Relaxed structures: Rb2ZrClBr5

In Rb2ZrClBr5, every Zr atom was replaced by Ti or Sn. Each began in the structure of Rb2ZrClBr5, and the atoms and the lattice relaxed within its symmetry.

Rb2ZrClBr5 (I4mm), relaxed in optB88-vdW (Quantum ESPRESSO):
{"group": "I4mm", "cell": {"a": 7.519, "c": 10.455}, "sites": [["Br", "2a", 0, 0, 0.4995], ["Br", "8c", 0.2487, 0.2487, 0.7488], ["Cl", "2a", 0, 0, 0.9882], ["Rb", "4b", 0, 0.5, 0.4996], ["Zr", "2a", 0, 0, 0.7521]]}

Rb2ZrClBr5 (I4mm), relaxed in SCAN+rVV10 (VASP):
{"group": "I4mm", "cell": {"a": 7.474, "c": 10.406}, "sites": [["Br", "2a", 0, 0, 0.4998], ["Br", "8c", 0.2486, 0.2486, 0.749], ["Cl", "2a", 0, 0, 0.9878], ["Rb", "4b", 0, 0.5, 0.4994], ["Zr", "2a", 0, 0, 0.752]]}

Rb2ZrClBr5 (I4mm), relaxed in vdW-DF (SIESTA):
{"group": "I4mm", "cell": {"a": 7.781, "c": 10.847}, "sites": [["Br", "2a", 0, 0, 0.505], ["Br", "8c", 0.2433, 0.2433, 0.7491], ["Cl", "2a", 0, 0, 0.9817], ["Rb", "4b", 0, 0.5, 0.4998], ["Zr", "2a", 0, 0, 0.7515]]}

Rb2TiClBr5 (I4mm), relaxed in PBEsol (VASP):
{"group": "I4mm", "cell": {"a": 7.332, "c": 10.255}, "sites": [["Br", "2a", 0, 0, 0.508], ["Br", "8c", 0.2418, 0.2418, 0.7493], ["Cl", "2a", 0, 0, 0.9781], ["Rb", "4b", 0, 0.5, 0.4993], ["Ti", "2a", 0, 0, 0.7525]]}

Rb2TiClBr5 (I4mm), relaxed in r2SCAN (VASP):
{"group": "I4mm", "cell": {"a": 7.438, "c": 10.385}, "sites": [["Br", "2a", 0, 0, 0.5095], ["Br", "8c", 0.2399, 0.2399, 0.7493], ["Cl", "2a", 0, 0, 0.9766], ["Rb", "4b", 0, 0.5, 0.4994], ["Ti", "2a", 0, 0, 0.7522]]}

Rb2TiClBr5 (I4mm), relaxed in optB88-vdW (Quantum ESPRESSO):
{"group": "I4mm", "cell": {"a": 7.366, "c": 10.283}, "sites": [["Br", "2a", 0, 0, 0.5064], ["Br", "8c", 0.2433, 0.2433, 0.7491], ["Cl", "2a", 0, 0, 0.9805], ["Rb", "4b", 0, 0.5, 0.4993], ["Ti", "2a", 0, 0, 0.7525]]}

Rb2TiClBr5 (I4mm), relaxed in vdW-DF (SIESTA):
{"group": "I4mm", "cell": {"a": 7.644, "c": 10.673}, "sites": [["Br", "2a", 0, 0, 0.5111], ["Br", "8c", 0.2385, 0.2385, 0.7493], ["Cl", "2a", 0, 0, 0.9749], ["Rb", "4b", 0, 0.5, 0.4994], ["Ti", "2a", 0, 0, 0.7522]]}

Rb2SnClBr5 (I4mm), relaxed in HSE06 (VASP):
{"group": "I4mm", "cell": {"a": 7.667, "c": 10.756}, "sites": [["Br", "2a", 0, 0, 0.5075], ["Br", "8c", 0.2408, 0.2408, 0.75], ["Cl", "2a", 0, 0, 0.978], ["Rb", "4b", 0, 0.5, 0.4991], ["Sn", "2a", 0, 0, 0.7504]]}

Rb2SnClBr5 (I4mm), relaxed in PBEsol (VASP):
{"group": "I4mm", "cell": {"a": 7.482, "c": 10.5}, "sites": [["Br", "2a", 0, 0, 0.5012], ["Br", "8c", 0.2471, 0.2471, 0.75], ["Cl", "2a", 0, 0, 0.9844], ["Rb", "4b", 0, 0.5, 0.4992], ["Sn", "2a", 0, 0, 0.7504]]}

Rb2SnClBr5 (I4mm), relaxed in optB88-vdW (Quantum ESPRESSO):
{"group": "I4mm", "cell": {"a": 7.514, "c": 10.516}, "sites": [["Br", "2a", 0, 0, 0.4985], ["Br", "8c", 0.2494, 0.2494, 0.7497], ["Cl", "2a", 0, 0, 0.9882], ["Rb", "4b", 0, 0.5, 0.499], ["Sn", "2a", 0, 0, 0.7507]]}

Rb2SnClBr5 (I4mm), relaxed in SCAN+rVV10 (VASP):
{"group": "I4mm", "cell": {"a": 7.462, "c": 10.402}, "sites": [["Br", "2a", 0, 0, 0.5001], ["Br", "8c", 0.2474, 0.2474, 0.7497], ["Cl", "2a", 0, 0, 0.9872], ["Rb", "4b", 0, 0.5, 0.4985], ["Sn", "2a", 0, 0, 0.7513]]}

Rb2SnClBr5 (I4mm), relaxed in vdW-DF (SIESTA):
{"group": "I4mm", "cell": {"a": 7.788, "c": 10.969}, "sites": [["Br", "2a", 0, 0, 0.5028], ["Br", "8c", 0.2461, 0.2461, 0.7497], ["Cl", "2a", 0, 0, 0.9836], ["Rb", "4b", 0, 0.5, 0.4994], ["Sn", "2a", 0, 0, 0.7503]]}

Rb2TiClBr5 (I4mm), held on the lattice of Rb2ZrClBr5, relaxed in HSE06 (VASP):
{"group": "I4mm", "cell": {"a": 7.695, "c": 10.731}, "sites": [["Br", "2a", 0, 0, 0.5177], ["Br", "8c", 0.2313, 0.2313, 0.7497], ["Cl", "2a", 0, 0, 0.9678], ["Rb", "4b", 0, 0.5, 0.499], ["Ti", "2a", 0, 0, 0.7522]]}

Rb2TiClBr5 (I4mm), held on the lattice of Rb2ZrClBr5, relaxed in PBEsol (VASP):
{"group": "I4mm", "cell": {"a": 7.491, "c": 10.448}, "sites": [["Br", "2a", 0, 0, 0.5118], ["Br", "8c", 0.2373, 0.2373, 0.7495], ["Cl", "2a", 0, 0, 0.9737], ["Rb", "4b", 0, 0.5, 0.4992], ["Ti", "2a", 0, 0, 0.7523]]}

Rb2TiClBr5 (I4mm), held on the lattice of Rb2ZrClBr5, relaxed in r2SCAN (VASP):
{"group": "I4mm", "cell": {"a": 7.595, "c": 10.573}, "sites": [["Br", "2a", 0, 0, 0.513], ["Br", "8c", 0.2357, 0.2357, 0.7496], ["Cl", "2a", 0, 0, 0.9725], ["Rb", "4b", 0, 0.5, 0.4991], ["Ti", "2a", 0, 0, 0.752]]}

Rb2TiClBr5 (I4mm), held on the lattice of Rb2ZrClBr5, relaxed in optB88-vdW (Quantum ESPRESSO):
{"group": "I4mm", "cell": {"a": 7.519, "c": 10.456}, "sites": [["Br", "2a", 0, 0, 0.5095], ["Br", "8c", 0.2393, 0.2393, 0.7493], ["Cl", "2a", 0, 0, 0.9766], ["Rb", "4b", 0, 0.5, 0.4993], ["Ti", "2a", 0, 0, 0.7523]]}

Rb2TiClBr5 (I4mm), held on the lattice of Rb2ZrClBr5, relaxed in vdW-DF (SIESTA):
{"group": "I4mm", "cell": {"a": 7.782, "c": 10.847}, "sites": [["Br", "2a", 0, 0, 0.5143], ["Br", "8c", 0.2351, 0.2351, 0.7495], ["Cl", "2a", 0, 0, 0.9714], ["Rb", "4b", 0, 0.5, 0.4992], ["Ti", "2a", 0, 0, 0.7522]]}
